Crystal record: CuSnZn2O4 (P2/m)

This crystal was built from MgSnZn2O4 (P2/m; itself made from MgZnO2 by substitution) by replacing Mg by Cu.

Method
We optimised the atoms and lattice with plane-wave r2SCAN in VASP, keeping the symmetry. For comparison we relaxed it with PBEsol (GPAW) and the machine-learned potential MACE-MPA-0.

Computing times, on virtual CPUs of a shared Intel Xeon server
Method | k-points | One run
r2SCAN (VASP) | 8×13×7 | not given
r2SCAN (GPAW) | 8×13×7 | 14 min on 8 CPUs
PBEsol (GPAW) | 8×13×7 | 4.9 min on 8 CPUs
MS-B86bl (VASP) | 8×13×7 | not given
MACE-MPA-0 | n/a | under 1 s on 1 CPU
One run is the wall time to compute the 8-atom cell from scratch, at fixed geometry with those k-points, plus any analysis of its bands, orbitals and charges, which differs between methods.

An atom moved by 1.3 Å as the cell relaxed, so its bonds may not be those that it was built with. The cell's proportions changed by 111% as it relaxed. A machine-learned potential finds that this structure, once disturbed, distorts and gains at least 35 meV per atom. The density of states is a broadened average over interpolated bands, and can be 20% or more from the value at the Fermi level itself.

Properties
Property | Method and value
Formation energy (eV/atom) | r2SCAN gives −1.250, PBEsol gives −1.120, MACE-MPA-0 gives −1.282
Volume per atom (Å³) | r2SCAN gives 12.93, PBEsol gives 12.84, MACE-MPA-0 gives 13.28
Bulk modulus (GPa) | MACE-MPA-0 gives 118
Density of states at E_F (states/eV per atom) | r2SCAN gives 0.15, PBEsol gives 0.17

It has no band gap in r2SCAN.

Stability
At 0 K, MACE-MPA-0 finds it unstable, with imaginary vibration at the zone centre (down to 76i cm⁻¹).

Structure
data_CuSnZn2O4
_symmetry_space_group_name_H-M 'P2/m'
_symmetry_Int_Tables_number 10
_cell_length_a 5.482
_cell_length_b 3.178
_cell_length_c 6.191
_cell_angle_alpha 90
_cell_angle_beta 106.49
_cell_angle_gamma 90
loop_
_atom_site_label
_atom_site_fract_x
_atom_site_fract_y
_atom_site_fract_z
O1 0.3812 0 0.171
O2 0.0927 0.5 0.8124
Cu1 0 0.5 0.5
Zn1 0.5 0 0.5
Zn2 0.5 0.5 0
Sn1 0 0 0